CdHg11S12 (Pm)

This crystal was modelled from CdS (R3m) by replacing 91.7% of the Cd by Hg in an ordered pattern.

The geometry is from PBEsol (VASP, 450 eV cutoff) under symmetry constraints. Single-point runs followed with the hybrid HSE06 (VASP). Values from the machine-learned potential MACE-MPA-0+D3(BJ) follow a separate relaxation.

Computing times, on virtual CPUs of a shared AMD EPYC server
Method | k-points | One run
PBEsol (VASP) | 5×3×1 | not given
MS0 (VASP) | 5×3×1 | not given
r2SCAN (Quantum ESPRESSO) | 5×3×1 | 4.8 min on 8 CPUs
HSE06 (VASP) | 3×2×1 | not given
MACE-MPA-0+D3(BJ) | n/a | under 1 s on 1 CPU
One run is the wall time to compute the 24-atom cell from scratch, at fixed geometry with those k-points, plus any analysis of its bands, orbitals and charges, which differs between methods.

Spin-orbit coupling is left out of the properties listed below, though the crystal holds Hg. The formation energy's elemental references include the S8 molecule.

The crystal is monoclinic (Pm). Its primitive cell in extended XYZ format, in Å:
24
Lattice="4.164 0 0 0 7.2045 0.0021 0 -2.3955 20.3847" pbc="T T T"
S 2.082 1.2 17.828
S 0 4.807 17.833
S 2.082 1.202 11.04
S 0 4.806 11.063
S 2.082 1.205 4.251
S 0 4.807 4.251
S 0 2.416 14.427
S 2.082 -1.213 14.416
S 2.082 6.004 0.849
S 0 2.403 0.848
S 0 0.002 7.646
S 2.082 3.607 7.653
Hg 0 -2.393 20.381
Hg 2.082 1.208 20.377
Hg 2.082 1.201 13.591
Hg 2.082 1.207 6.801
Hg 0 4.806 6.799
Hg 0 2.405 16.979
Hg 2.082 -1.2 16.97
Hg 2.082 6.009 3.399
Hg 0 2.406 3.397
Hg 0 -0.002 10.199
Hg 2.082 3.609 10.208
Cd 0 4.809 13.596

Property | Method and value
Band gap (eV) | PBEsol gives 0.00, HSE06 gives 0.57
Formation energy (eV/atom) | PBEsol gives −0.209, MACE-MPA-0+D3(BJ) gives −0.244
Volume per atom (Å³) | PBEsol gives 25.48, MACE-MPA-0+D3(BJ) gives 26.03

It has no band gap in PBEsol.

At 0 K, MACE-MPA-0+D3(BJ) finds no imaginary vibration in a supercell of 48 atoms.